Relaxed structures: Y5AgSe4

In Y5AgSe4, a fraction x of the Se atoms was replaced by S. Every composition used one cell of 10 atoms with 4 of these sites, and the atoms and the lattice relaxed.

Y5AgSe4 (C2/m), relaxed in PBEsol (GPAW):
{"group": "C2/m", "cell": {"a": 13.549, "b": 3.99, "c": 10.018, "beta": 120.2}, "sites": [["Ag", "2a", 0, 0, 0], ["Se", "4i", 0.1008, 0.5, 0.4027], ["Se", "4i", 0.2005, 0, 0.7981], ["Y", "2c", 0, 0, 0.5], ["Y", "4i", 0.1023, 0.5, 0.8966], ["Y", "4i", 0.2008, 0, 0.3023]]}

Y5AgSe3S (Cm), relaxed in PBEsol (GPAW):
{"group": "Cm", "cell": {"a": 13.459, "b": 3.955, "c": 9.923, "beta": 120.21}, "sites": [["Ag", "2a", 0.4978, 0.5, 0.0028], ["S", "2a", 0.2997, 0.5, 0.2025], ["Se", "2a", 0.1022, 0.5, 0.3989], ["Se", "2a", 0.1977, 0, 0.7951], ["Se", "2a", 0.4023, 0, 0.6003], ["Y", "2a", 0.1076, 0.5, 0.9061], ["Y", "2a", 0.2069, 0, 0.2988], ["Y", "2a", 0.2987, 0.5, 0.6976], ["Y", "2a", 0.3913, 0, 0.1076], ["Y", "2a", 0.4959, 0.5, 0.4903]]}

Y5AgSe2S2 (C2/m), relaxed in PBEsol (GPAW):
{"group": "C2/m", "cell": {"a": 13.404, "b": 3.917, "c": 9.81, "beta": 120.24}, "sites": [["Ag", "2a", 0, 0, 0], ["S", "4i", 0.1977, 0, 0.7954], ["Se", "4i", 0.0996, 0.5, 0.3959], ["Y", "2c", 0, 0, 0.5], ["Y", "4i", 0.1126, 0.5, 0.9006], ["Y", "4i", 0.2077, 0, 0.2988]]}

Y5AgSeS3 (Cm), relaxed in PBEsol (GPAW):
{"group": "Cm", "cell": {"a": 13.246, "b": 3.889, "c": 9.745, "beta": 120.2}, "sites": [["Ag", "2a", 0.0028, 0, 0.0029], ["S", "2a", 0.2001, 0, 0.793], ["S", "2a", 0.2996, 0.5, 0.2027], ["S", "2a", 0.4, 0, 0.6026], ["Se", "2a", 0.0974, 0.5, 0.3989], ["Y", "2a", 0.1082, 0.5, 0.8915], ["Y", "2a", 0.2112, 0, 0.3068], ["Y", "2a", 0.2992, 0.5, 0.6968], ["Y", "2a", 0.3873, 0, 0.099], ["Y", "2a", 0.4942, 0.5, 0.5057]]}

Y5AgS4 (C2/m), relaxed in PBEsol (GPAW):
{"group": "C2/m", "cell": {"a": 13.063, "b": 3.864, "c": 9.699, "beta": 120.22}, "sites": [["Ag", "2a", 0, 0, 0], ["S", "4i", 0.0982, 0.5, 0.4005], ["S", "4i", 0.203, 0, 0.7952], ["Y", "2c", 0, 0, 0.5], ["Y", "4i", 0.1085, 0.5, 0.8915], ["Y", "4i", 0.2045, 0, 0.3103]]}
